Relaxed structures: BaFe2As2

The outermost plane of As on both faces of a (101) film of BaFe2As2 was replaced by P or Bi. The film has 10 atoms in its cell. They relaxed, at the in-plane lattice that an earlier step gave it.

A (101) film of BaFe2As2, about 8 Å thick, relaxed in PBE (VASP) (doubtful):
10
Lattice="3.9718 0 0 -1.9859 6.6309 0 0 0 19.4128" pbc="T T F"
As 1.986 1.602 6.857
Ba 1.986 5.065 7.389
Fe 0 2.124 7.776
Fe 1.986 2.124 9.254
As 0 6.426 9.643
As 0 3.269 9.77
Fe 0 0.939 10.159
Fe 1.986 0.939 11.636
Ba 1.986 4.629 12.023
As 0 1.461 12.556

A (101) film of BaFe2As2, about 8 Å thick, with P for the outermost As, spin-polarized, relaxed in PBE (VASP) (doubtful):
10
Lattice="3.9718 0 0 -1.9859 6.6309 0 0 0 18.7257" pbc="T T F"
P 1.986 1.341 6.312
Fe 0 2.17 6.828
Ba 1.986 5.504 7.234
Fe 1.986 1.887 8.471
As 0 3.099 8.959
As 0 6.596 9.767
Fe 0 1.176 10.255
Ba 1.986 4.191 11.492
Fe 1.986 0.893 11.898
P 0 1.723 12.413

A (101) film of BaFe2As2, about 8 Å thick, with Bi for the outermost As, spin-polarized, relaxed in PBE (VASP) (doubtful: the cells may be in different spin or electronic states, so their differences needn't come from the stated change):
10
Lattice="3.9718 0 0 -1.9859 6.6309 0 0 0 18.7257" pbc="T T F"
Bi 1.986 1.403 5.939
Ba 1.986 4.985 6.88
Fe 0 1.979 7.628
Fe 1.986 2.244 8.921
As 0 6.33 9.064
As 0 3.364 9.662
Fe 0 0.82 9.804
Fe 1.986 1.084 11.097
Ba 1.986 4.709 11.846
Bi 0 1.66 12.787
